Relaxed structures: La4BiAs2

In La4BiAs2, one As atom in 8 was replaced by Al, P or Pb. All runs used one cell of 28 atoms, in which the atoms and the lattice relaxed.

La4BiAs2 (P21/m), relaxed in r2SCAN:
{"group": "P2_1/m", "cell": {"a": 4.439, "b": 14.581, "c": 7.527, "beta": 107.14}, "sites": [["As", "4f", 0.3639, 0.5598, 0.7278], ["Bi", "2e", 0.1074, 0.75, 0.2145], ["La", "2a", 0, 0, 0], ["La", "2e", 0.4402, 0.75, 0.8801], ["La", "4f", 0.2677, 0.1187, 0.5357]]}

La4BiAs2 (P21/m), relaxed in PBEsol:
{"group": "P2_1/m", "cell": {"a": 4.373, "b": 14.294, "c": 7.435, "beta": 107.08}, "sites": [["As", "4f", 0.3631, 0.5596, 0.7261], ["Bi", "2e", 0.1053, 0.75, 0.21], ["La", "2a", 0, 0, 0], ["La", "2e", 0.4402, 0.75, 0.8797], ["La", "4f", 0.2681, 0.12, 0.5365]]}

La4BiAs2 (P21/m), relaxed in HSE06:
{"group": "P2_1/m", "cell": {"a": 4.422, "b": 14.577, "c": 7.494, "beta": 107.14}, "sites": [["As", "4f", 0.364, 0.5605, 0.7279], ["Bi", "2e", 0.1078, 0.75, 0.2152], ["La", "2a", 0, 0, 0], ["La", "2e", 0.441, 0.75, 0.8813], ["La", "4f", 0.268, 0.1179, 0.5364]]}

Al substituting for As in La4BiAs2 (P21/m), 1 in 8, relaxed in r2SCAN:
28
Lattice="-2.2324 7.2123 0.0129 8.9284 -0.0004 -0.0009 -4.4627 -0.0256 -14.6063" pbc="T T T"
Al -4.462 5.189 -13.721
As 0.001 5.215 -13.722
La -2.168 3.238 -12.872
La 2.17 3.267 -12.866
La 0.021 6.342 -10.957
Bi 4.445 1.561 -10.878
La -4.485 6.403 -10.883
Bi 0.021 1.521 -10.84
La -2.236 3.36 -9.018
La 2.234 3.353 -9.001
As -0.001 5.255 -8.168
As 4.465 5.239 -8.143
La 0.004 -0.001 -7.32
La 4.462 -0.008 -7.297
As -2.227 1.96 -6.435
As 2.228 1.952 -6.415
La 4.465 3.844 -5.555
La 0.001 3.855 -5.556
La 6.706 0.857 -3.666
Bi -2.245 5.665 -3.687
Bi 2.246 5.676 -3.705
La 2.224 0.832 -3.646
La 0.014 3.817 -1.794
La 4.451 3.879 -1.733
As 2.253 1.939 -0.899
As 6.676 1.96 -0.903
La 4.5 0 -0.047
La 8.896 0.035 -0.014

Al substituting for As in La4BiAs2 (P21/m), 1 in 8, relaxed in PBEsol:
28
Lattice="-2.1994 7.1178 0.0086 8.795 -0.0008 -0.0002 -4.3972 -0.0172 -14.3228" pbc="T T T"
Al -4.398 5.117 -13.468
As -0.001 5.148 -13.466
La -2.119 3.193 -12.595
La 2.119 3.217 -12.592
La 0.027 6.257 -10.753
Bi 4.38 1.527 -10.693
La -4.427 6.31 -10.668
Bi 0.018 1.464 -10.639
La -2.201 3.314 -8.867
La 2.199 3.307 -8.849
As -0.001 5.18 -8.012
As 4.397 5.16 -7.981
La 0.003 -0.001 -7.169
La 4.395 -0.008 -7.148
As -2.195 1.947 -6.314
As 2.196 1.939 -6.295
La 0.001 3.812 -5.434
La 4.398 3.798 -5.428
La 2.181 0.833 -3.571
La 6.615 0.852 -3.592
Bi -2.209 5.616 -3.609
Bi 2.208 5.638 -3.636
La 0.019 3.76 -1.801
La 4.379 3.844 -1.722
As 2.221 1.925 -0.87
As 6.573 1.963 -0.885
La 4.447 0.018 -0.035
La 8.746 0.052 -0.006

Al substituting for As in La4BiAs2 (P21/m), 1 in 8, relaxed in HSE06:
28
Lattice="-2.2236 7.1789 0.0173 8.8933 -0.0004 -0.001 -4.445 -0.0344 -14.614" pbc="T T T"
Al -4.444 5.153 -13.713
As 0 5.186 -13.719
La -2.152 3.207 -12.889
La 2.153 3.237 -12.883
La 0.027 6.314 -10.96
Bi 4.426 1.562 -10.879
La -4.472 6.379 -10.88
Bi 0.023 1.51 -10.842
La -2.226 3.336 -9.007
La 2.224 3.328 -8.992
As -0.001 5.228 -8.179
As 4.447 5.212 -8.152
La 0.004 -0.002 -7.327
La 4.444 -0.012 -7.3
As -2.219 1.947 -6.428
As 2.22 1.938 -6.409
La 0.001 3.838 -5.572
La 4.448 3.827 -5.568
La 6.682 0.842 -3.667
Bi -2.236 5.627 -3.684
Bi 2.238 5.64 -3.709
La 2.215 0.817 -3.648
La 0.017 3.798 -1.788
La 4.431 3.865 -1.719
As 2.243 1.923 -0.906
As 6.65 1.952 -0.912
La 4.486 0.004 -0.042
La 8.856 0.037 -0.014

P substituting for As in La4BiAs2 (P21/m), 1 in 8, relaxed in r2SCAN:
28
Lattice="-2.2154 7.1713 0.0037 8.8653 0.0012 -0.0002 -4.4324 -0.0083 -14.5646" pbc="T T T"
La -6.614 7.138 -14.532
La -2.249 7.137 -14.538
P -4.432 5.205 -13.689
As 0.002 5.208 -13.69
La 2.257 3.349 -12.84
La -2.255 3.351 -12.84
La -4.421 6.29 -10.974
Bi -0.002 1.547 -10.947
Bi 4.437 1.521 -10.92
La -0.008 6.306 -10.927
La -2.215 3.319 -9.016
La 2.217 3.32 -9.019
As 0.002 5.214 -8.155
As 4.433 5.221 -8.175
La -0.001 -0.004 -7.287
La 4.434 0.003 -7.298
As -2.217 1.95 -6.406
As 2.217 1.951 -6.411
La 4.433 3.85 -5.56
La -0.001 3.842 -5.547
La 2.217 0.865 -3.637
La 6.647 0.863 -3.629
Bi -2.215 5.63 -3.636
Bi 2.215 5.626 -3.628
La 4.438 3.832 -1.72
La -0.005 3.868 -1.679
As 6.651 1.935 -0.853
As 2.214 1.952 -0.865

P substituting for As in La4BiAs2 (P21/m), 1 in 8, relaxed in PBEsol:
28
Lattice="-2.1819 7.0877 0.0058 8.7315 0.0012 -0.0002 -4.3654 -0.0126 -14.2758" pbc="T T T"
La -2.216 7.047 -14.253
La -6.513 7.047 -14.249
P -4.365 5.13 -13.419
As 0.002 5.131 -13.419
La -2.224 3.306 -12.566
La 2.227 3.303 -12.564
La -4.354 6.21 -10.759
Bi -0.004 1.495 -10.733
Bi 4.372 1.467 -10.698
La -0.009 6.229 -10.707
La -2.181 3.271 -8.854
La 2.183 3.273 -8.859
As 0.002 5.138 -7.988
As 4.366 5.147 -8.013
La 4.368 0 -7.153
La -0.002 -0.005 -7.144
As -2.184 1.937 -6.279
As 2.184 1.938 -6.286
La 0 3.8 -5.417
La 4.366 3.811 -5.433
La 2.183 0.857 -3.563
La 6.546 0.854 -3.554
Bi -2.182 5.595 -3.564
Bi 2.182 5.591 -3.553
La -0.007 3.829 -1.659
La 4.372 3.791 -1.702
As 2.181 1.942 -0.843
As 6.551 1.922 -0.828

P substituting for As in La4BiAs2 (P21/m), 1 in 8, relaxed in HSE06:
28
Lattice="-2.2064 7.1416 0.0032 8.831 0.0016 -0.0002 -4.4153 -0.0074 -14.5569" pbc="T T T"
La -6.587 7.112 -14.521
La -2.241 7.111 -14.528
P -4.414 5.187 -13.673
As 0.002 5.189 -13.675
La -2.247 3.334 -12.846
La 2.25 3.334 -12.846
La -4.403 6.271 -10.969
Bi -0.003 1.545 -10.946
Bi 4.421 1.518 -10.919
La -0.008 6.289 -10.92
La -2.206 3.299 -9
La 2.209 3.3 -9.003
As 0.002 5.191 -8.159
As 4.416 5.199 -8.181
La 4.417 0.002 -7.292
La -2.208 7.136 -7.277
As -2.208 1.939 -6.393
As 2.208 1.942 -6.399
La -0.001 3.83 -5.555
La 4.417 3.839 -5.568
La 2.208 0.853 -3.635
La 6.621 0.851 -3.627
Bi -2.206 5.604 -3.636
Bi 2.207 5.601 -3.629
La 4.421 3.823 -1.708
La -0.005 3.86 -1.668
As 2.206 1.945 -0.875
As 6.626 1.929 -0.861

Pb substituting for As in La4BiAs2 (P21/m), 1 in 8, relaxed in r2SCAN:
28
Lattice="-2.2336 7.2314 0.0043 8.9337 -0.0003 -0.0024 -4.463 -0.0073 -14.6802" pbc="T T T"
Pb -4.455 5.24 -13.755
As -0.001 5.235 -13.8
La -2.119 3.212 -12.942
La 2.125 3.246 -12.928
La 0.025 6.364 -11.012
Bi 4.446 1.592 -10.926
La -4.495 6.447 -10.853
Bi 0.023 1.528 -10.833
La -2.236 3.394 -9.048
La 2.237 3.394 -9.039
As -0.002 5.296 -8.21
As 4.471 5.269 -8.143
La 0.006 0.03 -7.365
La 4.464 0.012 -7.335
As -2.229 1.984 -6.464
As 2.231 1.98 -6.451
La 0.003 3.884 -5.607
La 4.466 3.859 -5.573
La 2.224 0.843 -3.692
La 6.713 0.861 -3.709
Bi -2.241 5.676 -3.672
Bi 2.244 5.696 -3.697
La 0.02 3.804 -1.859
La 4.452 3.883 -1.759
As 2.245 1.939 -0.919
As 6.694 1.991 -0.931
La 2.312 7.229 -0.166
La 8.86 0.023 -0.13

Pb substituting for As in La4BiAs2 (P21/m), 1 in 8, relaxed in PBEsol:
28
Lattice="-2.2019 7.1466 -0.0025 8.806 -0.0005 -0.0015 -4.4005 0.0062 -14.3719" pbc="T T T"
Pb -4.396 5.18 -13.482
As -0.003 5.185 -13.527
La -2.076 3.184 -12.652
La 2.076 3.213 -12.644
La 0.029 6.293 -10.792
Bi 4.38 1.56 -10.742
Bi 0.023 1.48 -10.621
La -4.438 6.378 -10.618
La 2.208 3.349 -8.871
La -2.206 3.351 -8.886
As -0.001 5.221 -8.047
As 4.406 5.19 -7.966
La 0.008 0.017 -7.184
La 4.398 0.003 -7.158
As -2.197 1.968 -6.34
As 2.199 1.965 -6.322
La 0.002 3.842 -5.475
La 4.403 3.809 -5.432
La 2.19 0.833 -3.612
La 6.62 0.852 -3.632
Bi -2.208 5.643 -3.609
Bi 2.211 5.667 -3.642
La 0.025 3.766 -1.863
La 4.384 3.859 -1.751
As 2.216 1.936 -0.899
As 6.595 2 -0.923
La 4.49 0.028 -0.118
La 8.723 0.057 -0.08

Pb substituting for As in La4BiAs2 (P21/m), 1 in 8, relaxed in HSE06:
28
Lattice="-2.2247 7.195 0.0103 8.8985 -0.0001 -0.0029 -4.4444 -0.0192 -14.7016" pbc="T T T"
As -0.001 5.182 -13.809
Pb -4.433 5.188 -13.749
La -2.104 3.159 -12.973
La 2.114 3.199 -12.956
La 0.026 6.334 -11.03
Bi 4.427 1.588 -10.904
La -4.48 6.421 -10.863
Bi 0.024 1.52 -10.812
La -2.227 3.378 -9.043
La 2.228 3.383 -9.035
As -0.003 5.283 -8.229
As 4.454 5.255 -8.156
La 4.447 0.031 -7.371
La 0.005 0.051 -7.401
As -2.22 1.986 -6.459
As 2.223 1.98 -6.449
La 0.004 3.88 -5.628
La 4.447 3.854 -5.589
La 2.214 0.832 -3.703
La 6.688 0.851 -3.716
Bi 2.235 5.658 -3.682
Bi -2.232 5.635 -3.648
La 0.023 3.776 -1.84
La 4.433 3.848 -1.747
As 2.235 1.905 -0.925
As 6.671 1.963 -0.936
La 2.306 7.159 -0.204
La 6.599 7.179 -0.165
